Relaxed structures: Ag2SbAlTe4

In Ag2SbAlTe4, one Ag atom in 10 (site 2 of 2) was replaced by Zn or Pb. All runs used one cell of 40 atoms, in which the atoms and the lattice relaxed.

Ag2SbAlTe4 (I-4), relaxed in PBEsol:
{"group": "I-4", "cell": {"a": 6.413, "c": 12.785}, "sites": [["Ag", "2a", 0, 0, 0], ["Ag", "2c", 0, 0.5, 0.25], ["Al", "2b", 0, 0, 0.5], ["Sb", "2d", 0, 0.5, 0.75], ["Te", "8g", 0.2253, 0.7427, 0.3859]]}

Ag2SbAlTe4 (I-4), relaxed in r2SCAN+rVV10:
{"group": "I-4", "cell": {"a": 6.463, "c": 12.794}, "sites": [["Ag", "2a", 0, 0, 0], ["Ag", "2c", 0, 0.5, 0.25], ["Al", "2b", 0, 0, 0.5], ["Sb", "2d", 0, 0.5, 0.75], ["Te", "8g", 0.2243, 0.7467, 0.3861]]}

Zn substituting for Ag (site 2 of 2) in Ag2SbAlTe4 (I-4), 1 in 10, spin-polarized, relaxed in r2SCAN:
{"group": "I-4", "cell": {"a": 14.559, "c": 12.535}, "sites": [["Ag", "2b", 0, 0, 0.5], ["Ag", "8g", 0.0961, 0.7016, 0.9833], ["Ag", "8g", 0.1296, 0.1915, 0.7558], ["Al", "2a", 0, 0, 0], ["Al", "8g", 0.0813, 0.6948, 0.4897], ["Sb", "2d", 0, 0.5, 0.75], ["Sb", "8g", 0.1283, 0.2033, 0.2391], ["Te", "8g", 0.0275, 0.8556, 0.8787], ["Te", "8g", 0.0385, 0.839, 0.3699], ["Te", "8g", 0.045, 0.3692, 0.116], ["Te", "8g", 0.052, 0.3319, 0.6272], ["Te", "8g", 0.236, 0.7413, 0.5851], ["Zn", "2c", 0, 0.5, 0.25]]}

Zn substituting for Ag (site 2 of 2) in Ag2SbAlTe4 (I-4), 1 in 10, spin-polarized, relaxed in PBEsol:
{"group": "I-4", "cell": {"a": 14.262, "c": 12.445}, "sites": [["Ag", "2b", 0, 0, 0.5], ["Ag", "8g", 0.092, 0.7008, 0.9753], ["Ag", "8g", 0.14, 0.1897, 0.7556], ["Al", "2a", 0, 0, 0], ["Al", "8g", 0.0791, 0.6959, 0.4889], ["Sb", "2d", 0, 0.5, 0.75], ["Sb", "8g", 0.1375, 0.2069, 0.2345], ["Te", "8g", 0.0229, 0.8549, 0.8734], ["Te", "8g", 0.0332, 0.8402, 0.3667], ["Te", "8g", 0.0426, 0.3678, 0.115], ["Te", "8g", 0.0539, 0.3287, 0.6318], ["Te", "8g", 0.2407, 0.7421, 0.5769], ["Zn", "2c", 0, 0.5, 0.25]]}

Zn substituting for Ag (site 2 of 2) in Ag2SbAlTe4 (I-4), 1 in 10, spin-polarized, relaxed in r2SCAN+rVV10 (doubtful: it relaxed to a cell whose proportions differ from the given one's by over 8%):
{"group": "I-4", "cell": {"a": 14.882, "c": 11.51}, "sites": [["Ag", "2c", 0, 0.5, 0.25], ["Ag", "8g", 0.0899, 0.1944, 0.7823], ["Ag", "8g", 0.1416, 0.6773, 0.9798], ["Al", "2d", 0, 0.5, 0.75], ["Al", "8g", 0.0712, 0.1945, 0.2468], ["Sb", "2a", 0, 0, 0], ["Sb", "8g", 0.1285, 0.7053, 0.518], ["Te", "8g", 0.0262, 0.3558, 0.874], ["Te", "8g", 0.0296, 0.336, 0.381], ["Te", "8g", 0.0485, 0.8749, 0.6429], ["Te", "8g", 0.0586, 0.8231, 0.0982], ["Te", "8g", 0.2329, 0.2494, 0.1759], ["Zn", "2b", 0, 0, 0.5]]}

Pb substituting for Ag (site 2 of 2) in Ag2SbAlTe4 (I-4), 1 in 10, relaxed in r2SCAN:
{"group": "I-4", "cell": {"a": 14.397, "c": 13.292}, "sites": [["Ag", "2b", 0, 0, 0.5], ["Ag", "8g", 0.1038, 0.1848, 0.7615], ["Ag", "8g", 0.1104, 0.6982, 0.9825], ["Al", "2a", 0, 0, 0], ["Al", "8g", 0.0966, 0.7042, 0.5154], ["Pb", "2c", 0, 0.5, 0.25], ["Sb", "2d", 0, 0.5, 0.75], ["Sb", "8g", 0.0891, 0.2109, 0.2547], ["Te", "8g", 0.0469, 0.3293, 0.6316], ["Te", "8g", 0.0491, 0.8593, 0.8812], ["Te", "8g", 0.0546, 0.3556, 0.0814], ["Te", "8g", 0.0608, 0.845, 0.3929], ["Te", "8g", 0.2479, 0.7494, 0.6186]]}

Pb substituting for Ag (site 2 of 2) in Ag2SbAlTe4 (I-4), 1 in 10, relaxed in PBEsol:
{"group": "I-4", "cell": {"a": 14.185, "c": 13.205}, "sites": [["Ag", "2b", 0, 0, 0.5], ["Ag", "8g", 0.1022, 0.1845, 0.7618], ["Ag", "8g", 0.1116, 0.6981, 0.9818], ["Al", "2a", 0, 0, 0], ["Al", "8g", 0.0978, 0.7051, 0.5155], ["Pb", "2c", 0, 0.5, 0.25], ["Sb", "2d", 0, 0.5, 0.75], ["Sb", "8g", 0.0885, 0.213, 0.2532], ["Te", "8g", 0.0484, 0.3281, 0.6318], ["Te", "8g", 0.0505, 0.8577, 0.8805], ["Te", "8g", 0.0519, 0.355, 0.0807], ["Te", "8g", 0.0621, 0.8473, 0.392], ["Te", "8g", 0.2477, 0.2484, 0.8809]]}

Pb substituting for Ag (site 2 of 2) in Ag2SbAlTe4 (I-4), 1 in 10, relaxed in r2SCAN+rVV10:
{"group": "I-4", "cell": {"a": 14.235, "c": 13.224}, "sites": [["Ag", "2b", 0, 0, 0.5], ["Ag", "8g", 0.102, 0.1769, 0.7671], ["Ag", "8g", 0.1147, 0.6972, 0.9749], ["Al", "2a", 0, 0, 0], ["Al", "8g", 0.0966, 0.7039, 0.5185], ["Pb", "2c", 0, 0.5, 0.25], ["Sb", "2d", 0, 0.5, 0.75], ["Sb", "8g", 0.0858, 0.2206, 0.2551], ["Te", "8g", 0.0463, 0.3243, 0.6385], ["Te", "8g", 0.0503, 0.3584, 0.0736], ["Te", "8g", 0.0572, 0.8626, 0.8786], ["Te", "8g", 0.0606, 0.8446, 0.3936], ["Te", "8g", 0.249, 0.7507, 0.1187]]}
